Relaxed structures: Sr2CaInN

In Sr2CaInN, one Sr atom in 12 was replaced by Ba or Hf. All runs used one cell of 30 atoms, in which the atoms and the lattice relaxed.

Sr2CaInN (P4/mmm), relaxed in PBEsol:
{"group": "P4/mmm", "cell": {"a": 5.267, "c": 4.826}, "sites": [["Ca", "1a", 0, 0, 0], ["In", "1c", 0.5, 0.5, 0], ["N", "1b", 0, 0, 0.5], ["Sr", "2e", 0, 0.5, 0.5]]}

Sr2CaInN (P4/mmm), relaxed in HSE06:
{"group": "P4/mmm", "cell": {"a": 5.331, "c": 4.89}, "sites": [["Ca", "1a", 0, 0, 0], ["In", "1c", 0.5, 0.5, 0], ["N", "1b", 0, 0, 0.5], ["Sr", "2e", 0, 0.5, 0.5]]}

Ba substituting for Sr in Sr2CaInN (P4/mmm), 1 in 12, relaxed in r2SCAN:
{"group": "Fmmm", "cell": {"a": 10.65, "b": 10.789, "c": 29.21}, "sites": [["Ba", "4a", 0, 0, 0], ["Ca", "8c", 0, 0.25, 0.25], ["Ca", "16m", 0, 0.2436, 0.4162], ["In", "8d", 0.25, 0, 0.25], ["In", "16n", 0.2457, 0, 0.4153], ["N", "8h", 0, 0.2436, 0.5], ["N", "16m", 0, 0.249, 0.3332], ["Sr", "4b", 0, 0, 0.5], ["Sr", "8e", 0.25, 0.25, 0], ["Sr", "8i", 0, 0, 0.1662], ["Sr", "8i", 0, 0, 0.3318], ["Sr", "16j", 0.25, 0.25, 0.1667]]}

Ba substituting for Sr in Sr2CaInN (P4/mmm), 1 in 12, relaxed in PBEsol:
{"group": "Fmmm", "cell": {"a": 10.529, "b": 10.662, "c": 28.882}, "sites": [["Ba", "4a", 0, 0, 0], ["Ca", "8c", 0, 0.25, 0.25], ["Ca", "16m", 0, 0.2443, 0.4163], ["In", "8d", 0.25, 0, 0.25], ["In", "16n", 0.246, 0, 0.4155], ["N", "8h", 0, 0.2437, 0.5], ["N", "16m", 0, 0.2492, 0.3332], ["Sr", "4b", 0, 0, 0.5], ["Sr", "8e", 0.25, 0.25, 0], ["Sr", "8i", 0, 0, 0.1661], ["Sr", "8i", 0, 0, 0.332], ["Sr", "16j", 0.25, 0.25, 0.1666]]}

Ba substituting for Sr in Sr2CaInN (P4/mmm), 1 in 12, relaxed in HSE06:
{"group": "Fmmm", "cell": {"a": 10.627, "b": 10.845, "c": 29.268}, "sites": [["Ba", "4a", 0, 0, 0], ["Ca", "8c", 0, 0.25, 0.25], ["Ca", "16m", 0, 0.2442, 0.4162], ["In", "8d", 0.25, 0, 0.25], ["In", "16n", 0.2464, 0, 0.4154], ["N", "8h", 0, 0.2442, 0.5], ["N", "16m", 0, 0.2486, 0.3331], ["Sr", "4b", 0, 0, 0.5], ["Sr", "8e", 0.25, 0.25, 0], ["Sr", "8i", 0, 0, 0.1661], ["Sr", "8i", 0, 0, 0.332], ["Sr", "16j", 0.25, 0.25, 0.1667]]}

Hf substituting for Sr in Sr2CaInN (P4/mmm), 1 in 12, relaxed in r2SCAN:
{"group": "Fmmm", "cell": {"a": 10.446, "b": 10.585, "c": 29.144}, "sites": [["Ca", "8d", 0.25, 0, 0.25], ["Ca", "16n", 0.232, 0, 0.4168], ["Hf", "4b", 0, 0, 0.5], ["In", "8c", 0, 0.25, 0.25], ["In", "16m", 0, 0.2392, 0.4252], ["N", "8g", 0.2023, 0, 0.5], ["N", "16n", 0.248, 0, 0.3346], ["Sr", "4a", 0, 0, 0], ["Sr", "8e", 0.25, 0.25, 0], ["Sr", "8i", 0, 0, 0.1615], ["Sr", "8i", 0, 0, 0.3317], ["Sr", "16j", 0.25, 0.25, 0.165]]}

Hf substituting for Sr in Sr2CaInN (P4/mmm), 1 in 12, relaxed in PBEsol:
{"group": "Fmmm", "cell": {"a": 10.364, "b": 10.455, "c": 28.807}, "sites": [["Ca", "8d", 0.25, 0, 0.25], ["Ca", "16n", 0.2331, 0, 0.4169], ["Hf", "4b", 0, 0, 0.5], ["In", "8c", 0, 0.25, 0.25], ["In", "16m", 0, 0.2382, 0.4254], ["N", "8g", 0.203, 0, 0.5], ["N", "16n", 0.248, 0, 0.3345], ["Sr", "4a", 0, 0, 0], ["Sr", "8e", 0.25, 0.25, 0], ["Sr", "8i", 0, 0, 0.1616], ["Sr", "8i", 0, 0, 0.3317], ["Sr", "16j", 0.25, 0.25, 0.165]]}

Hf substituting for Sr in Sr2CaInN (P4/mmm), 1 in 12, relaxed in HSE06:
{"group": "Fmmm", "cell": {"a": 10.423, "b": 10.617, "c": 29.269}, "sites": [["Ca", "8d", 0.25, 0, 0.25], ["Ca", "16n", 0.233, 0, 0.4169], ["Hf", "4b", 0, 0, 0.5], ["In", "8c", 0, 0.25, 0.25], ["In", "16m", 0, 0.2395, 0.4262], ["N", "8g", 0.2024, 0, 0.5], ["N", "16n", 0.248, 0, 0.3347], ["Sr", "4a", 0, 0, 0], ["Sr", "8e", 0.25, 0.25, 0], ["Sr", "8i", 0, 0, 0.1614], ["Sr", "8i", 0, 0, 0.3324], ["Sr", "16j", 0.25, 0.25, 0.1647]]}
